MoVP2Cl2 (P-6m2)

The starting structure is that of MoS2 (P6_3/mmc), with S replaced by equal parts of P and Cl and half of the Mo replaced by V in one ordered arrangement.

The geometry is from r2SCAN+rVV10 (VASP, 520 eV cutoff) under symmetry constraints. Single-point runs followed with LDA+U (GPAW; U = 3.25 eV on V 3d). Values from rev-vdW-DF2 (VASP) follow a separate relaxation.

Computing times, on virtual CPUs of a shared Intel Xeon server
Method | k-points | One run
r2SCAN+rVV10 (VASP) | 13×13×3 | not given
rev-vdW-DF2 (VASP) | 13×13×3 | not given
LDA+U (GPAW) | 13×13×3 | 2.3 min on 2 CPUs
LAK (VASP) | 13×13×3 | not given
One run is the wall time to compute the 6-atom cell from scratch, at fixed geometry with those k-points, plus any analysis of its bands, orbitals and charges, which differs between methods.

A machine-learned potential finds that this structure, once disturbed, distorts and gains at least 223 meV per atom. The formation energy's elemental references include orthorhombic P. The density of states is a broadened average over interpolated bands, and can be 20% or more from the value at the Fermi level itself.

Formation energy (eV/atom): r2SCAN+rVV10 gives −0.215
Volume per atom (Å³): r2SCAN+rVV10 gives 17.18, rev-vdW-DF2 gives 16.82
Density of states at E_F (states/eV per atom): r2SCAN+rVV10 gives 0.82, rev-vdW-DF2 gives 0.89, LDA+U gives 0.98

It has no band gap in r2SCAN+rVV10, and the states at the Fermi level are mainly Mo d and V d.

The crystal is hexagonal (P-6m2). Its primitive cell in extended XYZ format, in Å:
6
Lattice="3.0425 0 0 -1.5213 2.6349 0 0 0 12.8588" pbc="T T T"
P 1.521 0.878 4.784
P 1.521 0.878 8.075
Cl 0 1.757 1.787
Cl 0 1.757 11.072
V 0 1.757 6.429
Mo 1.521 0.878 0